Relaxed structures: Ti3FeRh2

In Ti3FeRh2, every Fe atom was replaced by Ni or Ru. Each began in the structure of Ti3FeRh2, and the atoms and the lattice relaxed within its symmetry.

Ti3FeRh2 (P4/mmm), relaxed in LDA (GPAW):
{"group": "P4/mmm", "cell": {"a": 2.891, "c": 9.64}, "sites": [["Fe", "1d", 0.5, 0.5, 0.5], ["Rh", "2h", 0.5, 0.5, 0.1793], ["Ti", "1a", 0, 0, 0], ["Ti", "2g", 0, 0, 0.3488]]}

Ti3FeRh2 (P4/mmm), relaxed in MS-B86bl (VASP):
{"group": "P4/mmm", "cell": {"a": 2.942, "c": 9.807}, "sites": [["Fe", "1d", 0.5, 0.5, 0.5], ["Rh", "2h", 0.5, 0.5, 0.1819], ["Ti", "1a", 0, 0, 0], ["Ti", "2g", 0, 0, 0.3478]]}

Ti3NiRh2 (P4/mmm), unstable to distortion according to a learned potential, relaxed in PBEsol (VASP):
{"group": "P4/mmm", "cell": {"a": 2.957, "c": 9.589}, "sites": [["Ni", "1d", 0.5, 0.5, 0.5], ["Rh", "2h", 0.5, 0.5, 0.1712], ["Ti", "1a", 0, 0, 0], ["Ti", "2g", 0, 0, 0.3431]]}

Ti3NiRh2 (P4/mmm), unstable to distortion according to a learned potential, relaxed in LDA (GPAW):
{"group": "P4/mmm", "cell": {"a": 2.928, "c": 9.548}, "sites": [["Ni", "1d", 0.5, 0.5, 0.5], ["Rh", "2h", 0.5, 0.5, 0.1727], ["Ti", "1a", 0, 0, 0], ["Ti", "2g", 0, 0, 0.344]]}

Ti3RuRh2 (P4/mmm), relaxed in PBEsol (VASP):
{"group": "P4/mmm", "cell": {"a": 3.082, "c": 9.042}, "sites": [["Rh", "2h", 0.5, 0.5, 0.1657], ["Ru", "1d", 0.5, 0.5, 0.5], ["Ti", "1a", 0, 0, 0], ["Ti", "2g", 0, 0, 0.3359]]}

Ti3RuRh2 (P4/mmm), relaxed in LDA (GPAW):
{"group": "P4/mmm", "cell": {"a": 3.056, "c": 9.001}, "sites": [["Rh", "2h", 0.5, 0.5, 0.166], ["Ru", "1d", 0.5, 0.5, 0.5], ["Ti", "1a", 0, 0, 0], ["Ti", "2g", 0, 0, 0.3364]]}

Ti3RuRh2 (P4/mmm), relaxed in MS-B86bl (VASP):
{"group": "P4/mmm", "cell": {"a": 3.117, "c": 9.079}, "sites": [["Rh", "2h", 0.5, 0.5, 0.1656], ["Ru", "1d", 0.5, 0.5, 0.5], ["Ti", "1a", 0, 0, 0], ["Ti", "2g", 0, 0, 0.335]]}
